BaZn2AlSn (I4mm)

The starting structure is a calculated one from the Open Quantum Materials Database.

Method
We optimised the atoms and lattice with plane-wave r2SCAN in our DFT code, keeping the symmetry. For comparison we relaxed it with PBEsol (our DFT code), r2SCAN+D3(BJ)+SOC (our DFT code) and the machine-learned potential PET-MAD-S 1.6.

Computing times, on virtual CPUs of a shared Intel Xeon server
Method | k-points | One run
r2SCAN (our DFT code) | 9×9×9 | 1.9 min on 1 CPU
r2SCAN (VASP) | 9×9×9 | not given
PBEsol (our DFT code) | 9×9×9 | 60 s on 1 CPU
rMS-RPBEl (VASP) | 9×9×9 | not given
r2SCAN+D3(BJ)+SOC (our DFT code) | 9×9×9 | 2.4 min on 2 CPUs
HSE06 (our DFT code) | 9×9×9 | 2.2 min on 8 CPUs
HSE12+SOC (our DFT code) | 9×9×9 | 9.2 min on 16 CPUs
PET-MAD-S 1.6 | n/a | under 1 s on 1 CPU
One run is the wall time to compute the 5-atom cell from scratch, at fixed geometry with those k-points, plus any analysis of its bands, orbitals and charges, which differs between methods.

The density of states is a broadened average over interpolated bands, and can be 20% or more from the value at the Fermi level itself.

Structure
The crystal is tetragonal (I4mm). Its primitive cell in POSCAR format:
BaZn2AlSn
1.0
4.6338 0 0
0 -4.6338 0
2.3169 -2.3169 -5.6162
Al Zn Sn Ba
1 2 1 1
Direct
0.6245 0.6245 0.7511
0.237 0.737 0.526
0.737 0.237 0.526
0.3743 0.3743 0.2514
0.0005 0.0005 0.999

Stability
At 0 K, PBEsol finds no imaginary vibration at the zone centre.

Properties
Formation energy (eV/atom): r2SCAN gives −0.371, PBEsol gives −0.345, r2SCAN+D3(BJ)+SOC gives −0.370, PET-MAD-S 1.6 gives −0.362
Volume per atom (Å³): r2SCAN gives 24.12, PBEsol gives 23.28, r2SCAN+D3(BJ)+SOC gives 23.61, PET-MAD-S 1.6 gives 24.02
Bulk modulus (GPa): PBEsol gives 53, PET-MAD-S 1.6 gives 46
Density of states at E_F (states/eV per atom): r2SCAN gives 0.33, PBEsol gives 0.34, r2SCAN+D3(BJ)+SOC gives 0.32
Shear modulus (GPa): PBEsol gives 25, PET-MAD-S 1.6 gives 14
Debye temperature from elasticity (K): PBEsol gives 241, PET-MAD-S 1.6 gives 179
Highest phonon at Γ (cm⁻¹): PBEsol gives 256, PET-MAD-S 1.6 gives 255

It has no band gap in r2SCAN. It has none in HSE06 or HSE12+SOC either.